Relaxed structures: TiS

Shear strain was applied to TiS between [1-100] and [0001]. The strain is the decrease of the right angle between them, in hundredths of a radian. Only the atoms relaxed in the strained cells.

TiS (P-6m2), relaxed in r2SCAN-L (VASP):
{"group": "P-6m2", "cell": {"a": 3.268, "c": 3.22}, "sites": [["S", "1b", 0, 0, 0.5], ["Ti", "1e", "2/3", "1/3", 0]]}

TiS (P-6m2), relaxed in r2SCAN+D3(BJ)-ATM (our DFT code):
{"group": "P-6m2", "cell": {"a": 3.25, "c": 3.202}, "sites": [["S", "1b", 0, 0, 0.5], ["Ti", "1e", "2/3", "1/3", 0]]}

TiS (P-6m2), +0.75% shear strain between [1-100] and [0001], relaxed in r2SCAN (our DFT code):
{"group": "Cm", "cell": {"a": 5.657, "b": 3.266, "c": 3.211, "beta": 90.43}, "sites": [["S", "2a", 0.3333, 0, 0.5], ["Ti", "2a", 0.5, 0.5, 0]]}

TiS (P-6m2), +0.75% shear strain between [1-100] and [0001], relaxed in PBEsol (VASP):
{"group": "Cm", "cell": {"a": 5.58, "b": 3.222, "c": 3.186, "beta": 90.43}, "sites": [["S", "2a", 0.3333, 0, 0.5], ["Ti", "2a", 0.5, 0.5, 0]]}

TiS (P-6m2), +0.75% shear strain between [1-100] and [0001], relaxed in LDA (our DFT code):
{"group": "Cm", "cell": {"a": 5.535, "b": 3.195, "c": 3.158, "beta": 90.43}, "sites": [["S", "2a", 0.3333, 0, 0.5], ["Ti", "2a", 0.5, 0.5, 0]]}

TiS (P-6m2), +0.75% shear strain between [1-100] and [0001], relaxed in r2SCAN-L (VASP):
{"group": "Cm", "cell": {"a": 5.66, "b": 3.268, "c": 3.22, "beta": 90.43}, "sites": [["S", "2a", 0.3333, 0, 0.5], ["Ti", "2a", 0.5, 0.5, 0]]}

TiS (P-6m2), +0.75% shear strain between [1-100] and [0001], relaxed in r2SCAN+D3(BJ)-ATM (our DFT code):
{"group": "Cm", "cell": {"a": 5.629, "b": 3.25, "c": 3.202, "beta": 90.43}, "sites": [["S", "2a", 0.3333, 0, 0.5], ["Ti", "2a", 0.5, 0.5, 0]]}

TiS (P-6m2), +0.75% shear strain between [1-100] and [0001], relaxed in HSE06 (our DFT code):
{"group": "Cm", "cell": {"a": 5.606, "b": 3.236, "c": 3.192, "beta": 90.43}, "sites": [["S", "2a", 0.3333, 0, 0.5], ["Ti", "2a", 0.5, 0.5, 0]]}

TiS (P-6m2), +1.5% shear strain between [1-100] and [0001], relaxed in r2SCAN (our DFT code):
{"group": "Cm", "cell": {"a": 5.658, "b": 3.266, "c": 3.211, "beta": 90.86}, "sites": [["S", "2a", 0.3334, 0, 0.5], ["Ti", "2a", 0.5, 0.5, 0]]}

TiS (P-6m2), +1.5% shear strain between [1-100] and [0001], relaxed in PBEsol (VASP):
{"group": "Cm", "cell": {"a": 5.58, "b": 3.222, "c": 3.186, "beta": 90.86}, "sites": [["S", "2a", 0.3334, 0, 0.5], ["Ti", "2a", 0.5, 0.5, 0]]}

TiS (P-6m2), +1.5% shear strain between [1-100] and [0001], relaxed in LDA (our DFT code):
{"group": "Cm", "cell": {"a": 5.535, "b": 3.195, "c": 3.158, "beta": 90.86}, "sites": [["S", "2a", 0.3334, 0, 0.5], ["Ti", "2a", 0.5, 0.5, 0]]}

TiS (P-6m2), +1.5% shear strain between [1-100] and [0001], relaxed in r2SCAN-L (VASP):
{"group": "Cm", "cell": {"a": 5.66, "b": 3.268, "c": 3.22, "beta": 90.86}, "sites": [["S", "2a", 0.3334, 0, 0.5], ["Ti", "2a", 0.5, 0.5, 0]]}

TiS (P-6m2), +1.5% shear strain between [1-100] and [0001], relaxed in r2SCAN+D3(BJ)-ATM (our DFT code):
{"group": "Cm", "cell": {"a": 5.629, "b": 3.25, "c": 3.202, "beta": 90.86}, "sites": [["S", "2a", 0.3334, 0, 0.5], ["Ti", "2a", 0.5, 0.5, 0]]}

TiS (P-6m2), +1.5% shear strain between [1-100] and [0001], relaxed in HSE06 (our DFT code):
{"group": "Cm", "cell": {"a": 5.606, "b": 3.236, "c": 3.192, "beta": 90.86}, "sites": [["S", "2a", 0.3334, 0, 0.5], ["Ti", "2a", 0.5, 0.5, 0]]}

TiS (P-6m2), +2.25% shear strain between [1-100] and [0001], relaxed in r2SCAN (our DFT code):
{"group": "Cm", "cell": {"a": 5.658, "b": 3.266, "c": 3.211, "beta": 91.29}, "sites": [["S", "2a", 0.3334, 0, 0.5], ["Ti", "2a", 0.4999, 0.5, 0]]}

TiS (P-6m2), +2.25% shear strain between [1-100] and [0001], relaxed in PBEsol (VASP):
{"group": "Cm", "cell": {"a": 5.58, "b": 3.222, "c": 3.186, "beta": 91.29}, "sites": [["S", "2a", 0.3334, 0, 0.5], ["Ti", "2a", 0.4999, 0.5, 0]]}

TiS (P-6m2), +2.25% shear strain between [1-100] and [0001], relaxed in LDA (our DFT code):
{"group": "Cm", "cell": {"a": 5.535, "b": 3.195, "c": 3.159, "beta": 91.29}, "sites": [["S", "2a", 0.3334, 0, 0.5], ["Ti", "2a", 0.4999, 0.5, 0]]}

TiS (P-6m2), +2.25% shear strain between [1-100] and [0001], relaxed in r2SCAN-L (VASP):
{"group": "Cm", "cell": {"a": 5.661, "b": 3.268, "c": 3.22, "beta": 91.29}, "sites": [["S", "2a", 0.3334, 0, 0.5], ["Ti", "2a", 0.4999, 0.5, 0]]}

TiS (P-6m2), +2.25% shear strain between [1-100] and [0001], relaxed in r2SCAN+D3(BJ)-ATM (our DFT code):
{"group": "Cm", "cell": {"a": 5.629, "b": 3.25, "c": 3.202, "beta": 91.29}, "sites": [["S", "2a", 0.3334, 0, 0.5], ["Ti", "2a", 0.4999, 0.5, 0]]}

TiS (P-6m2), +2.25% shear strain between [1-100] and [0001], relaxed in HSE06 (our DFT code):
{"group": "Cm", "cell": {"a": 5.606, "b": 3.236, "c": 3.192, "beta": 91.29}, "sites": [["S", "2a", 0.3334, 0, 0.5], ["Ti", "2a", 0.4999, 0.5, 0]]}
